Relaxed structures: V2O3

In V2O3, every V atom was replaced by Sc, Ti, Ga or In. Each began in the structure of V2O3, and the atoms and the lattice relaxed within its symmetry.

Ti2O3 (R-3c), held on the lattice of V2O3, relaxed in PBE (VASP):
{"group": "R-3c", "cell": {"a": 4.859, "c": 14.331}, "sites": [["O", "18e", 0, 0.316, 0.75], ["Ti", "12c", 0, 0, 0.1562]]}
